Relaxed structures: BiPO4

Films of BiPO4 with (001) faces were cut to different thicknesses. Each has the bulk's composition, and bare surfaces. The in-plane lattice was held at the bulk's, and all atoms relaxed.

BiPO4 (Cmcm), relaxed in PBEsol (VASP):
{"group": "Cmcm", "cell": {"a": 6.995, "b": 6.349, "c": 7.187}, "sites": [["Bi", "4c", 0, 0.1353, 0.75], ["O", "8f", 0, 0.1897, 0.0814], ["O", "8g", 0.1768, 0.4897, 0.25], ["P", "4c", 0, 0.3443, 0.25]]}

The (001) surface of BiPO4 (Cmcm), 3.6 Å film, relaxed in PBEsol (VASP):
6
Lattice="4.7233 -0.0001 0 -0.4558 4.7012 0 0 0 15.4237" pbc="T T F"
O 3.49 3.845 6.481
Bi 0.429 0.472 7.712
O 3.119 1.601 7.712
P 2.828 3.115 7.712
O 1.293 3.259 7.712
O 3.49 3.845 8.942

The (001) surface of BiPO4 (Cmcm), 7.2 Å film, relaxed in PBEsol (VASP):
12
Lattice="4.7233 -0.0001 0 -0.4558 4.7012 0 0 0 19.0175" pbc="T T F"
O 3.469 3.822 6.555
P 2.815 3.102 7.743
Bi 0.524 0.577 7.758
O 3.112 1.588 7.812
O 1.281 3.251 7.812
O 3.496 3.852 8.98
O 0.771 0.85 10.037
O 2.987 1.451 11.206
O 1.156 3.113 11.206
P 1.452 1.6 11.274
Bi 3.744 4.124 11.259
O 0.798 0.88 12.463

The (001) surface of BiPO4 (Cmcm), 10.8 Å film, relaxed in PBEsol (VASP):
18
Lattice="4.7233 -0.0001 0 -0.4558 4.7012 0 0 0 22.6112" pbc="T T F"
O 3.483 3.837 6.509
P 2.821 3.108 7.689
Bi 0.512 0.564 7.757
O 3.115 1.593 7.754
O 1.285 3.254 7.754
O 3.487 3.841 8.939
O 0.791 0.871 10.094
O 2.988 1.453 11.306
P 1.454 1.602 11.306
O 1.158 3.115 11.306
Bi 3.664 4.036 11.306
O 0.791 0.871 12.517
O 3.487 3.841 13.672
Bi 0.512 0.564 14.854
O 3.115 1.593 14.857
P 2.821 3.108 14.922
O 1.285 3.254 14.857
O 3.483 3.837 16.103

The (001) surface of BiPO4 (Cmcm), 14.4 Å film, relaxed in PBEsol (VASP):
24
Lattice="4.7233 -0.0001 0 -0.4558 4.7012 0 0 0 26.205" pbc="T T F"
O 3.483 3.837 6.521
P 2.824 3.111 7.705
Bi 0.519 0.572 7.754
O 3.119 1.597 7.772
O 1.289 3.258 7.772
O 3.495 3.85 8.951
O 0.798 0.879 10.068
O 3.002 1.468 11.269
P 1.467 1.616 11.275
O 1.171 3.13 11.269
Bi 3.683 4.058 11.302
O 0.812 0.895 12.49
O 3.455 3.807 13.715
Bi 0.584 0.644 14.903
O 3.096 1.572 14.936
P 2.801 3.085 14.93
O 1.265 3.234 14.936
O 3.47 3.822 16.137
O 0.773 0.851 17.254
O 2.979 1.443 18.433
O 1.149 3.104 18.433
P 1.443 1.59 18.5
Bi 3.748 4.129 18.451
O 0.784 0.864 19.684
